Relaxed structures: WMo3S8

One point defect at a time was put into WMo3S8: S vacancy (site 3 of 4); Mo vacancy (site 2 of 3); S-on-Mo antisite (site 2 of 3). The perfect cell has 24 atoms. Its lattice was held, and the atoms relaxed.

A neutral S-on-Mo antisite (site 2 of 3) in WMo3S8 (Pmm2), 24-atom cell, relaxed in PBE+D3(BJ) (VASP):
24
Lattice="-6.2992 0 0 3.1496 0 5.4563 0 12.0852 0" pbc="T T T"
S -3.121 1.548 0.887
S 0.002 1.568 0.852
Mo -3.132 6.043 0.896
Mo 0.014 6.043 0.899
S -3.121 10.537 0.887
S 0.002 10.517 0.852
Mo -1.592 0 1.761
S -4.708 4.474 1.801
S -1.559 4.47 1.801
S -4.708 7.611 1.801
S -1.559 7.616 1.801
S 0.963 0 2.166
S -1.563 1.562 3.624
W -1.558 6.043 3.615
W 1.588 6.043 3.615
S -1.563 10.523 3.624
S 1.619 1.567 3.654
S 1.619 10.518 3.654
Mo -3.122 0 4.525
S -3.137 4.472 4.532
S 0.016 4.47 4.531
S -3.137 7.613 4.532
S 0.016 7.615 4.531
Mo 0.035 0 4.58
